Relaxed structures: Al2PAs

In Al2PAs, every Al atom was replaced by Ga or In. Each began in the structure of Al2PAs, and the atoms and the lattice relaxed within its symmetry.

Al2PAs (P3m1), relaxed in PBE+D3(BJ) (GPAW):
{"group": "P3m1", "cell": {"a": 3.924, "c": 6.455}, "sites": [["Al", "1a", 0, 0, 0.509], ["Al", "1c", "2/3", "1/3", 0.9927], ["As", "1c", "2/3", "1/3", 0.3738], ["P", "1a", 0, 0, 0.8765]]}

Al2PAs (P3m1), relaxed in PBE (CP2K):
{"group": "P3m1", "cell": {"a": 3.969, "c": 6.526}, "sites": [["Al", "1a", 0, 0, 0.5088], ["Al", "1c", "2/3", "1/3", 0.9928], ["As", "1c", "2/3", "1/3", 0.3743], ["P", "1a", 0, 0, 0.8761]]}

Ga2PAs (P3m1), relaxed in PBE+D3(BJ) (GPAW):
{"group": "P3m1", "cell": {"a": 3.941, "c": 6.503}, "sites": [["As", "1c", "2/3", "1/3", 0.3739], ["Ga", "1a", 0, 0, 0.5086], ["Ga", "1c", "2/3", "1/3", 0.9939], ["P", "1a", 0, 0, 0.8756]]}

Ga2PAs (P3m1), relaxed in PBE (CP2K):
{"group": "P3m1", "cell": {"a": 3.975, "c": 6.559}, "sites": [["As", "1c", "2/3", "1/3", 0.3744], ["Ga", "1a", 0, 0, 0.5088], ["Ga", "1c", "2/3", "1/3", 0.9936], ["P", "1a", 0, 0, 0.8752]]}

In2PAs (P3m1), relaxed in PBE+D3(BJ) (GPAW):
{"group": "P3m1", "cell": {"a": 4.226, "c": 6.954}, "sites": [["As", "1c", "2/3", "1/3", 0.3736], ["In", "1a", 0, 0, 0.5085], ["In", "1c", "2/3", "1/3", 0.9936], ["P", "1a", 0, 0, 0.8763]]}

Ga2PAs (P3m1), held on the lattice of Al2PAs, relaxed in PBE+D3(BJ) (GPAW):
{"group": "P3m1", "cell": {"a": 3.924, "c": 6.455}, "sites": [["As", "1c", "2/3", "1/3", 0.374], ["Ga", "1a", 0, 0, 0.5084], ["Ga", "1c", "2/3", "1/3", 0.9936], ["P", "1a", 0, 0, 0.876]]}

Ga2PAs (P3m1), held on the lattice of Al2PAs, relaxed in PBE (CP2K):
{"group": "P3m1", "cell": {"a": 3.969, "c": 6.526}, "sites": [["As", "1c", "2/3", "1/3", 0.3745], ["Ga", "1a", 0, 0, 0.5087], ["Ga", "1c", "2/3", "1/3", 0.9933], ["P", "1a", 0, 0, 0.8755]]}
